Tetragonal FeIr2Al4 from first principles

This crystal was modelled from FeCo2Al4 (I4/mmm) by replacing Co by Ir, then rearranging the Fe and Ir atoms into a pattern of space group P4/mmm.

Method
Structure relaxed by r2SCAN in the program VASP. Relaxed separately: PBEsol (VASP) and the machine-learned potential MACE-MPA-0.

Computing times, on virtual CPUs of a shared Intel Xeon server
Method | k-points | One run
r2SCAN (VASP) | 5×5×5 | not given
r2SCAN (GPAW) | 5×5×5 | 79 s on 6 CPUs
PBEsol (VASP) | 5×5×5 | not given
SCAN (VASP) | 5×5×5 | not given
MACE-MPA-0 | n/a | under 1 s on 1 CPU
PBEsol+DMFT (w2dynamics) | 6×6×6 | not given
One run is the wall time to compute the 14-atom cell from scratch, at fixed geometry with those k-points, plus any analysis of its bands, orbitals and charges, which differs between methods. DMFT's k-points and times are for primitive cells, which can have fewer atoms, and one run covers its bands and all the iterations of its loop.

The properties listed below are for a state with no moment on Fe. The density of states is a broadened average over interpolated bands, and can be 20% or more from the value at the Fermi level itself. The k-mesh alone can make changes of about 3% in the density of states, so its trend here is hardly resolved.

Structure
The crystal is tetragonal (P4/mmm). Its primitive cell in fractional coordinates:
a, b, c = 5.836, 5.848, 5.836 Å; α, β, γ = 90°, 90°, 90°
Al 0.7541 0.7638 0.2541
Al 0.2459 0.2362 0.7459
Al 0.2459 0.7638 0.2541
Al 0.7541 0.2362 0.7459
Al 0.7541 0.7638 0.7459
Al 0.2459 0.2362 0.2541
Al 0.7541 0.2362 0.2541
Al 0.2459 0.7638 0.7459
Fe 0 0 0
Fe 0.5 0 0.5
Ir 0.5 0.5 0.5
Ir 0 0.5 0
Ir 0.5 0 0
Ir 0 0.5 0.5

Stability
At 0 K, MACE-MPA-0 finds no imaginary vibration at the zone centre.

Properties
Property | Method and value
Formation energy (eV/atom) | r2SCAN gives −0.670, PBEsol gives −0.649, MACE-MPA-0 gives −0.673
Volume per atom (Å³) | r2SCAN gives 14.23, PBEsol gives 14.19, MACE-MPA-0 gives 14.44
Bulk modulus (GPa) | MACE-MPA-0 gives 184
Density of states within 0.4 eV of E_F (states/eV per atom) | r2SCAN gives 0.29, PBEsol gives 0.35

It has no band gap in r2SCAN, and the states at the Fermi level are mainly Fe d and Ir d. Dynamical mean-field theory (PBEsol+DMFT in w2dynamics; U = 6.6 eV and J = 0.82 eV on Fe d) describes the paramagnet at 600 K. Such results depend on U and J. The paramagnet is a Fermi liquid. It has a mass enhancement of 1.2 and no large unscreened d moment.